Nb3Ru4Mo (P4/mmm)

Nb3Ru4Mo was derived from Nb3W4Mo (P4/mmm) by replacing W by Ru.

Our DFT code relaxed the cell in r2SCAN, with our DFT code's soft PAW datasets, plane waves to 500 eV, Gaussian smearing of 0.1 eV. That geometry also served for the hybrid HSE06 (our DFT code). A copy was also relaxed with PBEsol (our DFT code) and the machine-learned potential PET-OMat-S.

Computing times, on virtual CPUs of a shared AMD EPYC server
Method | k-points | One run
r2SCAN (our DFT code) | 13×13×3 | 57 s on 1 CPU
PBEsol (our DFT code) | 13×13×3 | 36 s on 1 CPU
MGGAC (VASP) | 13×13×3 | not given
r2SCAN+SOC (our DFT code) | 13×13×3 | 73 s on 2 CPUs
HSE06 (our DFT code) | 11×11×3 | 39 s on 8 CPUs
PET-OMat-S | n/a | under 1 s on 1 CPU
One run is the wall time to compute the 8-atom cell from scratch, at fixed geometry with those k-points, plus any analysis of its bands, orbitals and charges, which differs between methods.

A machine-learned potential finds that this structure, once disturbed, distorts and gains at least 81 meV per atom. HSE06 tends to make a metal's bands too wide and its moments too large, so a GGA is often nearer to measurement. The density of states is a broadened average over interpolated bands, and can be 20% or more from the value at the Fermi level itself.

The crystal is tetragonal (P4/mmm). Its primitive cell in fractional coordinates:
a, b, c = 3.249, 3.249, 11.791 Å; α, β, γ = 90°, 90°, 90°
Nb 0 0 0
Nb 0 0 0.2627
Nb 0 0 0.7373
Mo 0 0 0.5
Ru 0.5 0.5 0.1278
Ru 0.5 0.5 0.8722
Ru 0.5 0.5 0.3812
Ru 0.5 0.5 0.6188

At 0 K, PBEsol finds it unstable against strain.

Formation energy (eV/atom): r2SCAN gives −0.086, PBEsol gives −0.042, PET-OMat-S gives −0.038
Volume per atom (Å³): r2SCAN gives 15.56, PBEsol gives 15.26, PET-OMat-S gives 15.86
Density of states at E_F (states/eV per atom): r2SCAN gives 1.25, HSE06 gives 0.92, PBEsol gives 1.33
Highest phonon at Γ (cm⁻¹): PBEsol gives 193, PET-OMat-S gives 207

It has no band gap in r2SCAN, and the states at the Fermi level are mainly Ru d and Nb d. It has none in HSE06 either.